Relaxed structures: VTaC2

The outermost plane of V on both faces of a (100) film of VTaC2 was replaced by Cr, Nb or W. The film has 24 atoms in its cell. They relaxed, at the in-plane lattice that an earlier step gave it.

A (100) film of VTaC2, about 13 Å thick, relaxed in PBEsol:
24
Lattice="3.0434 0 0 0 6.0626 0 0 0 23.7759" pbc="T T F"
C 1.522 1.608 6.432
C 1.522 4.521 6.479
Ta 0 0.026 6.599
V 0 3.086 6.681
C 0 3.141 8.614
Ta 1.522 1.585 8.689
V 1.522 4.576 8.676
C 0 6.059 8.656
V 0 0.002 10.719
C 1.522 1.522 10.82
Ta 0 3.155 10.809
C 1.522 4.679 10.825
Ta 1.522 1.473 12.967
C 0 3.106 12.956
C 0 6.012 12.951
V 1.522 4.626 13.057
V 0 0.053 15.1
Ta 0 3.043 15.087
C 1.522 4.632 15.12
C 1.522 1.487 15.162
V 1.522 1.543 17.094
Ta 1.522 4.602 17.177
C 0 0.107 17.297
C 0 3.02 17.344

A (100) film of VTaC2, about 13 Å thick, relaxed in r2SCAN:
24
Lattice="3.0434 0 0 0 6.0626 0 0 0 23.7759" pbc="T T F"
C 1.522 1.613 6.394
C 1.522 4.528 6.428
Ta 0 0.033 6.557
V 0 3.093 6.644
C 0 0.005 8.619
C 0 3.143 8.59
V 1.522 4.581 8.647
Ta 1.522 1.59 8.668
V 0 0 10.687
C 1.522 1.529 10.811
Ta 0 3.163 10.805
C 1.522 4.679 10.811
Ta 1.522 1.465 12.97
C 0 3.099 12.965
C 0 6.011 12.965
V 1.522 4.629 13.089
V 0 0.047 15.129
Ta 0 3.038 15.108
C 1.522 1.485 15.186
C 1.522 4.623 15.157
V 1.522 1.535 17.132
Ta 1.522 4.595 17.219
C 0 0.1 17.348
C 0 3.015 17.382

A (100) film of VTaC2, about 13 Å thick, with Cr for the outermost V, spin-polarized, relaxed in PBEsol:
24
Lattice="3.0434 0 0 0 6.0626 0 0 0 23.911" pbc="T T F"
C 1.522 1.608 6.504
C 1.522 4.494 6.571
Ta 0 0.013 6.666
Cr 0 3.074 6.81
C 0 3.14 8.696
C 0 6.053 8.729
Ta 1.522 1.583 8.753
V 1.522 4.561 8.751
V 0 6.054 10.811
C 1.522 1.515 10.89
Ta 0 3.149 10.877
C 1.522 4.674 10.891
Ta 1.522 1.479 13.034
C 0 3.113 13.021
C 0 6.017 13.02
V 1.522 4.637 13.1
V 0 0.067 15.16
C 1.522 1.488 15.215
Ta 0 3.045 15.158
C 1.522 4.638 15.182
Cr 1.522 1.554 17.101
Ta 1.522 4.615 17.245
C 0 0.134 17.34
C 0 3.02 17.407

A (100) film of VTaC2, about 13 Å thick, with Cr for the outermost V, spin-polarized, relaxed in r2SCAN (doubtful):
24
Lattice="3.0434 0 0 0 6.0626 0 0 0 23.911" pbc="T T F"
C 1.522 1.579 6.472
C 1.522 4.511 6.485
Ta 0 0.002 6.613
Cr 0 3.087 6.689
C 0 0.004 8.687
Ta 1.522 1.592 8.71
C 0 3.136 8.669
V 1.522 4.579 8.725
V 0 6.055 10.783
C 1.522 1.532 10.871
Ta 0 3.164 10.88
C 1.522 4.673 10.878
Ta 1.522 1.464 13.031
C 0 3.096 13.04
C 0 6.017 13.033
V 1.522 4.635 13.128
V 0 0.049 15.186
C 1.522 1.492 15.242
Ta 0 3.036 15.202
C 1.522 4.624 15.224
Cr 1.522 1.541 17.222
Ta 1.522 4.626 17.299
C 0 0.117 17.426
C 0 3.049 17.439

A (100) film of VTaC2, about 13 Å thick, with Nb for the outermost V, relaxed in PBEsol:
24
Lattice="3.0434 0 0 0 6.0626 0 0 0 23.911" pbc="T T F"
C 1.522 1.554 6.427
C 1.522 4.601 6.446
Nb 0 3.089 6.628
Ta 0 0.036 6.66
C 0 3.14 8.684
C 0 6.058 8.724
Ta 1.522 1.552 8.767
V 1.522 4.622 8.752
V 0 0.004 10.781
C 1.522 1.527 10.887
Ta 0 3.157 10.879
C 1.522 4.679 10.894
Ta 1.522 1.471 13.032
C 0 3.101 13.024
C 0 6.012 13.017
V 1.522 4.624 13.13
Ta 0 3.076 15.144
V 0 0.006 15.159
C 1.522 1.488 15.227
C 1.522 4.633 15.187
Nb 1.522 1.539 17.283
Ta 1.522 4.592 17.251
C 0 0.027 17.465
C 0 3.074 17.484

A (100) film of VTaC2, about 13 Å thick, with Nb for the outermost V, relaxed in r2SCAN:
24
Lattice="3.0434 0 0 0 6.0626 0 0 0 23.911" pbc="T T F"
C 1.522 1.56 6.383
C 1.522 4.61 6.383
Ta 0 0.043 6.616
Nb 0 3.097 6.584
C 0 0.006 8.683
C 0 3.143 8.655
V 1.522 4.631 8.727
Ta 1.522 1.559 8.75
V 0 0.002 10.743
C 1.522 1.536 10.878
Ta 0 3.167 10.877
C 1.522 4.68 10.879
Ta 1.522 1.461 13.034
C 0 3.092 13.033
C 0 6.01 13.032
V 1.522 4.626 13.168
Ta 0 3.069 15.161
C 1.522 4.622 15.228
V 0 6.06 15.184
C 1.522 1.485 15.256
Nb 1.522 1.531 17.327
Ta 1.522 4.585 17.295
C 0 0.018 17.528
C 0 3.068 17.528

A (100) film of VTaC2, about 13 Å thick, with W for the outermost V, relaxed in PBEsol:
24
Lattice="3.0434 0 0 0 6.0626 0 0 0 23.911" pbc="T T F"
C 1.522 1.587 6.4
C 1.522 4.551 6.442
Ta 0 0.025 6.651
W 0 3.078 6.722
C 0 3.137 8.699
C 0 6.045 8.722
Ta 1.522 1.528 8.773
V 1.522 4.631 8.769
V 0 6.061 10.801
C 1.522 1.52 10.894
Ta 0 3.148 10.873
C 1.522 4.672 10.898
Ta 1.522 1.48 13.038
C 0 3.108 13.017
C 0 6.018 13.013
V 1.522 4.63 13.11
Ta 0 3.1 15.138
V 0 6.06 15.142
C 1.522 1.491 15.212
C 1.522 4.645 15.189
W 1.522 1.55 17.189
Ta 1.522 4.603 17.26
C 0 0.078 17.469
C 0 3.042 17.511

A (100) film of VTaC2, about 13 Å thick, with W for the outermost V, relaxed in r2SCAN:
24
Lattice="3.0434 0 0 0 6.0626 0 0 0 23.911" pbc="T T F"
C 1.522 1.589 6.359
C 1.522 4.551 6.389
Ta 0 0.028 6.609
W 0 3.079 6.689
C 0 3.138 8.673
V 1.522 4.632 8.741
C 0 6.052 8.684
Ta 1.522 1.533 8.753
V 0 6.06 10.769
C 1.522 1.526 10.886
Ta 0 3.154 10.866
C 1.522 4.672 10.884
Ta 1.522 1.474 13.045
C 0 3.102 13.025
C 0 6.019 13.027
V 1.522 4.631 13.142
C 1.522 1.491 15.238
Ta 0 3.095 15.158
C 1.522 4.639 15.227
V 0 6.059 15.17
W 1.522 1.549 17.222
Ta 1.522 4.6 17.302
C 0 0.077 17.522
C 0 3.04 17.552
